Relaxed structures: TiNbCo5Al

In TiNbCo5Al, every Al atom was replaced by Ni or Pt. Each began in the structure of TiNbCo5Al, and the atoms and the lattice relaxed within its symmetry.

TiNbCo5Al (Pmm2), relaxed in PBEsol (VASP):
{"group": "Pmm2", "cell": {"a": 3.405, "b": 3.691, "c": 7.497}, "sites": [["Al", "1b", 0, 0.5, 0.7446], ["Co", "1b", 0, 0.5, 0.2519], ["Co", "1c", 0.5, 0, 0.2542], ["Co", "1c", 0.5, 0, 0.7496], ["Co", "1d", 0.5, 0.5, 0.007], ["Co", "1d", 0.5, 0.5, 0.4933], ["Nb", "1a", 0, 0, 0.0194], ["Ti", "1a", 0, 0, 0.48]]}

TiNbCo5Al (Pmm2), relaxed in LDA (our DFT code):
{"group": "Pmm2", "cell": {"a": 3.379, "b": 3.655, "c": 7.43}, "sites": [["Al", "1b", 0, 0.5, 0.744], ["Co", "1b", 0, 0.5, 0.2523], ["Co", "1c", 0.5, 0, 0.2548], ["Co", "1c", 0.5, 0, 0.7493], ["Co", "1d", 0.5, 0.5, 0.0068], ["Co", "1d", 0.5, 0.5, 0.4935], ["Nb", "1a", 0, 0, 0.0195], ["Ti", "1a", 0, 0, 0.4798]]}

TiNbCo5Al (Pmm2), relaxed in HSE06 (our DFT code):
{"group": "Pmm2", "cell": {"a": 3.377, "b": 3.715, "c": 7.505}, "sites": [["Al", "1b", 0, 0.5, 0.7442], ["Co", "1b", 0, 0.5, 0.2516], ["Co", "1c", 0.5, 0, 0.2527], ["Co", "1c", 0.5, 0, 0.7506], ["Co", "1d", 0.5, 0.5, 0.0072], ["Co", "1d", 0.5, 0.5, 0.4941], ["Nb", "1a", 0, 0, 0.0196], ["Ti", "1a", 0, 0, 0.48]]}

TiNbCo5Ni (Pmm2), spin-polarized, relaxed in PBEsol (VASP):
{"group": "Pmm2", "cell": {"a": 3.557, "b": 3.585, "c": 7.122}, "sites": [["Co", "1b", 0, 0.5, 0.2546], ["Co", "1c", 0.5, 0, 0.2541], ["Co", "1c", 0.5, 0, 0.745], ["Co", "1d", 0.5, 0.5, 0.5001], ["Co", "1d", 0.5, 0.5, 0.9996], ["Nb", "1a", 0, 0, 0.0032], ["Ni", "1b", 0, 0.5, 0.7463], ["Ti", "1a", 0, 0, 0.4972]]}

TiNbCo5Ni (Pmm2), spin-polarized, relaxed in LDA (our DFT code) (doubtful):
{"group": "Pmm2", "cell": {"a": 3.49, "b": 3.552, "c": 7.086}, "sites": [["Co", "1b", 0, 0.5, 0.2545], ["Co", "1c", 0.5, 0, 0.2541], ["Co", "1c", 0.5, 0, 0.7454], ["Co", "1d", 0.5, 0.5, 0.0006], ["Co", "1d", 0.5, 0.5, 0.4997], ["Nb", "1a", 0, 0, 0.0035], ["Ni", "1b", 0, 0.5, 0.7457], ["Ti", "1a", 0, 0, 0.4965]]}

TiNbCo5Pt (Pmm2), relaxed in PBEsol (VASP):
{"group": "Pmm2", "cell": {"a": 3.58, "b": 3.646, "c": 7.276}, "sites": [["Co", "1b", 0, 0.5, 0.2534], ["Co", "1c", 0.5, 0, 0.2535], ["Co", "1c", 0.5, 0, 0.7478], ["Co", "1d", 0.5, 0.5, 0.0082], ["Co", "1d", 0.5, 0.5, 0.4911], ["Nb", "1a", 0, 0, 0.0135], ["Pt", "1b", 0, 0.5, 0.7451], ["Ti", "1a", 0, 0, 0.4874]]}

TiNbCo5Pt (Pmm2), relaxed in LDA (our DFT code):
{"group": "Pmm2", "cell": {"a": 3.552, "b": 3.617, "c": 7.218}, "sites": [["Co", "1b", 0, 0.5, 0.2539], ["Co", "1c", 0.5, 0, 0.254], ["Co", "1c", 0.5, 0, 0.7473], ["Co", "1d", 0.5, 0.5, 0.0086], ["Co", "1d", 0.5, 0.5, 0.4907], ["Nb", "1a", 0, 0, 0.0139], ["Pt", "1b", 0, 0.5, 0.7447], ["Ti", "1a", 0, 0, 0.487]]}

TiNbCo5Pt (Pmm2), relaxed in HSE06 (our DFT code):
{"group": "Pmm2", "cell": {"a": 3.595, "b": 3.644, "c": 7.279}, "sites": [["Co", "1b", 0, 0.5, 0.2525], ["Co", "1c", 0.5, 0, 0.2527], ["Co", "1c", 0.5, 0, 0.7478], ["Co", "1d", 0.5, 0.5, 0.007], ["Co", "1d", 0.5, 0.5, 0.4929], ["Nb", "1a", 0, 0, 0.014], ["Pt", "1b", 0, 0.5, 0.7462], ["Ti", "1a", 0, 0, 0.4868]]}

TiNbCo5Ni (Pmm2), held on the lattice of TiNbCo5Al, spin-polarized, relaxed in r2SCAN (our DFT code) (doubtful):
{"group": "Pmm2", "cell": {"a": 3.414, "b": 3.717, "c": 7.531}, "sites": [["Co", "1b", 0, 0.5, 0.2541], ["Co", "1c", 0.5, 0, 0.2513], ["Co", "1c", 0.5, 0, 0.7477], ["Co", "1d", 0.5, 0.5, 0.5016], ["Co", "1d", 0.5, 0.5, 0.9976], ["Nb", "1a", 0, 0, 0.994], ["Ni", "1b", 0, 0.5, 0.7477], ["Ti", "1a", 0, 0, 0.506]]}

TiNbCo5Ni (Pmm2), held on the lattice of TiNbCo5Al, spin-polarized, relaxed in PBEsol (VASP):
{"group": "Pmm2", "cell": {"a": 3.405, "b": 3.691, "c": 7.497}, "sites": [["Co", "1b", 0, 0.5, 0.2537], ["Co", "1c", 0.5, 0, 0.2527], ["Co", "1c", 0.5, 0, 0.7467], ["Co", "1d", 0.5, 0.5, 0.0004], ["Co", "1d", 0.5, 0.5, 0.4988], ["Nb", "1a", 0, 0, 0.0005], ["Ni", "1b", 0, 0.5, 0.7473], ["Ti", "1a", 0, 0, 0.5]]}

TiNbCo5Ni (Pmm2), held on the lattice of TiNbCo5Al, spin-polarized, relaxed in LDA (our DFT code) (doubtful):
{"group": "Pmm2", "cell": {"a": 3.379, "b": 3.655, "c": 7.43}, "sites": [["Co", "1b", 0, 0.5, 0.2536], ["Co", "1c", 0.5, 0, 0.2536], ["Co", "1c", 0.5, 0, 0.7462], ["Co", "1d", 0.5, 0.5, 0.0013], ["Co", "1d", 0.5, 0.5, 0.4987], ["Nb", "1a", 0, 0, 0.0028], ["Ni", "1b", 0, 0.5, 0.7468], ["Ti", "1a", 0, 0, 0.4971]]}
